Monoclinic AgAuNi6In2 from first principles

This crystal was built from AgCu3In (P-1) by replacing Cu by Ni, then replacing 50% of the Ag by Au in an ordered pattern.

We optimised the atoms and lattice with plane-wave PBEsol in VASP, keeping the symmetry. We then ran r2SCAN (GPAW) on the result. For comparison we relaxed it with the machine-learned potential SevenNet-0.

Computing times, on virtual CPUs of a shared Intel Xeon server
Method | k-points | One run
PBEsol (VASP) | 7×7×5 | not given
TM (VASP) | 7×7×5 | not given
r2SCAN (GPAW) | 7×7×5 | 14 min on 8 CPUs
SevenNet-0 | n/a | under 1 s on 1 CPU
One run is the wall time to compute the 10-atom cell from scratch, at fixed geometry with those k-points, plus any analysis of its bands, orbitals and charges, which differs between methods.

The properties listed below are for a state with no moment on Ni. The density of states is a broadened average over interpolated bands, and can be 20% or more from the value at the Fermi level itself.

Formation energy (eV/atom): PBEsol gives 0.031, SevenNet-0 gives 0.019
Volume per atom (Å³): PBEsol gives 13.63, SevenNet-0 gives 14.26
Bulk modulus (GPa): SevenNet-0 gives 132
Density of states within 0.4 eV of E_F (states/eV per atom): PBEsol gives 1.06, r2SCAN gives 0.96

It has no band gap in PBEsol, and the states at the Fermi level are mainly Ni d.

At 0 K, SevenNet-0 finds no imaginary vibration in a supercell of 80 atoms. In PBEsol it is unstable against its elements.

The crystal is monoclinic (Cm). Its primitive cell in fractional coordinates:
a, b, c = 4.648, 4.888, 6.629 Å; α, β, γ = 68.36°, 77.77°, 90°
Ni 0.0009 0.0003 0.9994
Ni 0.5002 0.0005 0.9991
Ni 0.1603 0.1041 0.2985
Ni 0.8399 0.8959 0.7001
Ni 0.1603 0.5974 0.2985
Ni 0.8399 0.4041 0.7001
Au 0.2857 0.5594 0.8812
Ag 0.7138 0.4377 0.1246
In 0.3624 0.1947 0.6106
In 0.6367 0.806 0.388